Magnetic moments of HfMn6Sn6 (P6/mmm)

The starting structure is Materials Project mp-753669.

VASP relaxed the atoms and the lattice in PBE, with PBE PAW potentials (Mn_pv, Sn_d, Hf_pv), a 520 eV cutoff, Gaussian smearing of 0.1 eV and 6×6×3 k-points along the computed cell's own vectors. The spins are collinear and spin–orbit coupling is left out, so no moment has an orbital part. An atom's moment is the part within a sphere round it, so the atoms' moments needn't add up to the cell's. In a test, such moments on V to Ni lay typically 0.2 to 0.4 μB from measured ordered moments. In a test, a search of spin orders like the one below ended with antiparallel spins for three in four known antiferromagnets, and with parallel ones for seven in eight ferromagnets.

Computing times, on virtual CPUs of a shared Intel Xeon server
Method | k-points | Work | Runs | Total CPU time
PBE (VASP) | 6×6×3 | 1 cell of 13 atoms, relaxed | 6 | 3.9 h
A total includes any relaxation, mostly from another method's geometry, and further runs for band edges, spin states, other properties or references, whose cells and meshes can differ.

The PBE formation energy is against the pure elements, each relaxed by the same method, and has no fitted corrections. In a test on known compounds, such values lay typically 0.05 eV per atom from measured enthalpies, and over 0.18 in one case of ten. It doesn't show whether the crystal is stable against other compounds.

Property | Method and value
Net spin moment of the 13-atom cell | PBE gives 12.96 μB
Formation energy | PBE gives −0.051 eV/atom
Volume | PBE gives 17.36 Å³ per atom

In PBE the state given has parallel spins, and no gap or one of under 0.1 eV. Its spins started with sizes of 4 μB on Mn. The crystal was first relaxed from a start with parallel spins, and two other patterns of signs were then tried at that geometry. The first state is the one given. The nearest other had antiparallel spins that cancel, and lay 39 meV per atom of Mn above it. An order that wasn't tried may lie lower. The relaxation kept the symmetry of the atoms and their starting spins. Any distortions of under 0.02 Å were then averaged out.

The crystal is hexagonal, P6/mmm (No. 191), with a = 5.396 Å, c = 8.950 Å. These and the sites are of the conventional cell, and the computed one has 13 atoms.

Element | Site | Position | Spin moment in PBE (μB)
Mn | 6i | 0, 1/2, 0.2470 | 2.33
Sn | 2c | 1/3, 2/3, 0 | −0.11
Sn | 2d | 1/3, 2/3, 1/2 | −0.13
Sn | 2e | 0, 0, 0.3279 | −0.12
Hf | 1a | 0, 0, 0 | −0.31

The measured lattice constant a is 5.449 Å at 300 K (Mazet, 2000), while PBE gives 5.396 Å. The measured lattice constant c is 8.977 Å at 300 K (Mazet, 2000), while PBE gives 8.950 Å. The measured ordered moment of Mn is 2.18 μB at 2 K (Mazet et al., 1999; one of 2 reports; it includes the orbital moment), while PBE gives 2.33 μB.